Tetragonal Ti2NiPd from first principles

Ti2NiPd was modelled from Ti2NiAu (P4mm) by replacing Au by Pd.

How was it computed?
r2SCAN: meta-GGA DFT (our DFT code), gave the structure
HSE06: hybrid DFT (our DFT code), relaxed for itself
PBEsol: plane-wave DFT (our DFT code), relaxed for itself
RPA@r2SCAN: random-phase approximation (VASP), at the r2SCAN geometry

Computing times, on virtual CPUs of a shared Intel Xeon server
Method | k-points | One run
r2SCAN (our DFT code) | 12×12×7 | 84 s on 1 CPU
PBEsol (our DFT code) | 12×12×7 | 61 s on 1 CPU
v2-sregTM (VASP) | 12×12×7 | not given
SCAN (VASP) | 12×12×7 | not given
HSE06 (our DFT code) | 10×10×6 | 3 min on 4 CPUs
RPA@r2SCAN (VASP) | n/a | not given
One run is the wall time to compute the 4-atom cell from scratch, at fixed geometry with those k-points, plus any analysis of its bands, orbitals and charges, which differs between methods. The RPA's time for a cell covers about twenty starts of its program, on the primitive cell and several k-meshes, which count as one run.

The properties listed below are for a state with no moment on Ni. The RPA's numerical error is about 5 meV per atom in a crystal with a clear gap and 15 in one without, or at times three times that, so it doesn't resolve smaller differences. Its formation energies count from magnetic elements whose own energies can be 0.1 to 0.2 eV per atom off. HSE06 tends to make a metal's bands too wide and its moments too large, so a GGA is often nearer to measurement. The density of states is a broadened average over interpolated bands, and can be 20% or more from the value at the Fermi level itself.

What does the calculation predict?
Property | r2SCAN | HSE06 | PBEsol | RPA@r2SCAN
Formation energy (eV/atom) | −0.399 | −0.432 | −0.417 | −0.390
Volume per atom (Å³) | 14.55 | 14.51 | 14.22 | n/a
Bulk modulus (GPa) | n/a | n/a | 159 | n/a
Density of states at E_F (states/eV per atom) | 1.07 | 0.59 | 1.13 | n/a
Shear modulus (GPa) | n/a | n/a | 50 | n/a
Highest phonon at Γ (cm⁻¹) | 278 | 302 | 282 | n/a

It has no band gap in r2SCAN. It has none in HSE06 either. The force field EAM disagrees on the shear modulus, giving 31 GPa.

What is known of its stability?
At 0 K, r2SCAN finds no imaginary vibration at the zone centre.

Where are the atoms?
The crystal is tetragonal (P4mm). Its primitive cell in fractional coordinates:
a, b, c = 3.139, 3.139, 5.905 Å; α, β, γ = 90°, 90°, 90°
Ti 0 0 0.9824
Ti 0.5 0.5 0.286
Ni 0 0 0.4775
Pd 0.5 0.5 0.7477